Relaxed structures: HfWN

One point defect at a time was put into HfWN: N vacancy (site 1 of 2); Hf-on-W antisite; Hf interstitial. The perfect cell has 27 atoms. Its lattice was held, and the atoms relaxed.

A neutral N vacancy (site 1 of 2) in HfWN (P31m), 27-atom cell, relaxed in LDA (VASP):
{"group": "R3", "cell": {"a": 9.066, "c": 14.822}, "sites": [["Hf", "9b", 0.1094, 0.5548, 0.7487], ["Hf", "9b", 0.1097, 0.5561, 0.0818], ["Hf", "9b", 0.1099, 0.2219, 0.7502], ["N", "3a", 0, 0, 0.1707], ["N", "3a", 0, 0, 0.8403], ["N", "9b", 0.0004, 0.3323, 0.6593], ["N", "9b", 0.0015, 0.6672, 0.8386], ["W", "9b", 0.2177, 0.443, 0.9157], ["W", "9b", 0.2196, 0.778, 0.5842], ["W", "9b", 0.2214, 0.7783, 0.2493]]}

A neutral Hf-on-W antisite in HfWN (P31m), 27-atom cell, relaxed in LDA (VASP):
27
Lattice="-2.617 4.5328 4.9408 -2.617 -4.5328 4.9408 5.2341 0 4.9408" pbc="T T T"
W -0.881 -1.54 3.74
W 1.774 -0.007 3.74
Hf -0.882 1.529 3.726
N 0.025 -0.043 4.864
Hf -1.74 -3.007 6.151
Hf 0.886 -1.535 6.16
Hf -1.733 0.003 6.164
Hf 3.474 0.003 6.151
Hf 0.863 1.502 6.164
Hf -1.766 3.059 6.202
N 0.011 -3.041 7.484
N -2.598 -1.471 7.467
N 2.628 -1.53 7.484
N -2.616 1.518 7.479
N 2.573 1.514 7.467
N -0.007 3.025 7.479
W -0.828 -1.488 8.619
W 1.703 -0.027 8.619
W -0.87 1.507 8.644
W 1.752 -3.035 8.651
W -3.496 0.027 8.657
W 1.725 3.041 8.657
N -0.002 0.003 9.768
Hf 0.87 -1.506 11.102
Hf -1.747 -0.015 11.079
Hf 0.886 1.506 11.079
N -0.004 0.007 14.718

A neutral Hf interstitial in HfWN (P31m), 27-atom cell, relaxed in LDA (VASP):
28
Lattice="-2.617 4.5328 4.9408 -2.617 -4.5328 4.9408 5.2341 0 4.9408" pbc="T T T"
W 1.153 -0.444 3.178
Hf -1.026 -1.704 3.745
W -0.904 1.486 3.784
W 2.008 1.129 4.593
N -0.06 -0.025 4.878
Hf 0.887 -1.568 6.047
Hf -1.876 2.815 5.96
Hf -1.818 -3.1 6.134
Hf -1.898 -0.108 6.074
Hf 3.561 -0.067 6.337
Hf 0.632 1.201 6.601
N -0.074 -3.044 7.391
N -2.713 -1.599 7.422
N 2.508 -1.576 7.436
N -2.74 1.35 7.393
N -0.084 2.91 7.393
N 2.568 1.464 7.644
W -0.861 -1.264 8.368
W 1.736 -3.139 8.553
W -3.605 -0.127 8.589
W -1.003 1.415 8.615
W 1.714 -0.062 8.73
W 1.593 3.004 8.676
N -0.083 -0.052 9.783
N 2.543 4.464 9.755
Hf -1.872 -0.132 11.037
Hf 0.707 -1.618 11.103
Hf 0.76 1.426 11.063
